TaPtSi2 (Pmn21)

This crystal was modelled from HfPtSi2 (Pmn21; itself made from PtSi by substitution) by replacing Hf by Ta.

Structure relaxed by PBEsol in the program VASP. Relaxed separately: the machine-learned potential PET-OMAD-S, r2SCAN (our DFT code) and rVV10 (our DFT code).

Computing times, on virtual CPUs of a shared Intel Xeon (Granite Rapids) server
Method | k-points | One run
PBEsol (VASP) | 9×7×7 | not given
rVV10 (our DFT code) | 9×7×7 | 45 s on 1 CPU
r2SCAN (our DFT code) | 9×7×7 | 3 min on 1 CPU
PET-OMAD-S | n/a | under 1 s on 1 CPU
One run is the wall time to compute the 8-atom cell from scratch, at fixed geometry with those k-points, plus any analysis of its bands, orbitals and charges, which differs between methods.

The density of states is a broadened average over interpolated bands, and can be 20% or more from the value at the Fermi level itself.

The crystal is orthorhombic (Pmn21). Its primitive cell in fractional coordinates:
a, b, c = 4.365, 5.364, 4.968 Å; α, β, γ = 90°, 90°, 90°
Si 0.5 0.1596 0.862
Si 0 0.302 0.1352
Si 0.5 0.698 0.6352
Si 0 0.8404 0.362
Ta 0 0.4141 0.632
Ta 0.5 0.5859 0.132
Pt 0.5 0.0977 0.3708
Pt 0 0.9023 0.8708

At 0 K, PET-OMAD-S finds it unstable, with imaginary vibration in a supercell of 64 atoms (down to 30i cm⁻¹).

Property | Method and value
Formation energy (eV/atom) | PBEsol gives −0.437, PET-OMAD-S gives −0.453, r2SCAN gives −0.340
Volume per atom (Å³) | PBEsol gives 14.54, PET-OMAD-S gives 14.49, r2SCAN gives 14.66, rVV10 gives 15.25
Bulk modulus (GPa) | PET-OMAD-S gives 197
Density of states at E_F (states/eV per atom) | PBEsol gives 0.53, r2SCAN gives 0.51, rVV10 gives 0.53

It has no band gap in PBEsol.